Relaxed structures: ZrTiIr4

In ZrTiIr4, every Zr atom was replaced by Sc, Nb, Hf or Ta. Each began in the structure of ZrTiIr4, and the atoms and the lattice relaxed within its symmetry.

ZrTiIr4 (F-43m), unstable to distortion according to a learned potential, relaxed in PBE (GPAW):
{"group": "F-43m", "cell": {"a": 7.343}, "sites": [["Ir", "16e", 0.1247, 0.1247, 0.6247], ["Ti", "4c", 0.25, 0.25, 0.25], ["Zr", "4a", 0, 0, 0]]}

TaTiIr4 (F-43m), unstable to distortion according to a learned potential, relaxed in PBEsol (VASP):
{"group": "F-43m", "cell": {"a": 7.211}, "sites": [["Ir", "16e", 0.1248, 0.1248, 0.6248], ["Ta", "4a", 0, 0, 0], ["Ti", "4c", 0.25, 0.25, 0.25]]}

NbTiIr4 (F-43m), held on the lattice of ZrTiIr4, relaxed in PBEsol (VASP):
{"group": "F-43m", "cell": {"a": 7.279}, "sites": [["Ir", "16e", 0.1247, 0.1247, 0.6247], ["Nb", "4a", 0, 0, 0], ["Ti", "4c", 0.25, 0.25, 0.25]]}
